Relaxed structures: SrRuO3

The crystal structure of SrRuO3 was changed from I4/mcm to Pm-3m or Cmcm. The composition was held, and the atoms and the lattice relaxed within each structure's symmetry.

SrRuO3 (Pm-3m), spin-polarized, unstable to distortion according to a learned potential, relaxed in LDA (VASP):
{"group": "Pm-3m", "cell": {"a": 3.873}, "sites": [["O", "3d", 0, 0, 0.5], ["Ru", "1a", 0, 0, 0], ["Sr", "1b", 0.5, 0.5, 0.5]]}

SrRuO3 (Cmcm), relaxed in LDA (VASP):
{"group": "Cmcm", "cell": {"a": 3.187, "b": 9.882, "c": 7.343}, "sites": [["O", "4c", 0, 0.0576, 0.25], ["O", "8f", 0, 0.3801, 0.0466], ["Ru", "4a", 0, 0, 0], ["Sr", "4c", 0, 0.2495, 0.75]]}

SrRuO3 (Cmcm), relaxed in PBE (SIESTA):
{"group": "Cmcm", "cell": {"a": 3.251, "b": 10.21, "c": 7.503}, "sites": [["O", "4c", 0, 0.0571, 0.25], ["O", "8f", 0, 0.3802, 0.046], ["Ru", "4a", 0, 0, 0], ["Sr", "4c", 0, 0.2509, 0.75]]}
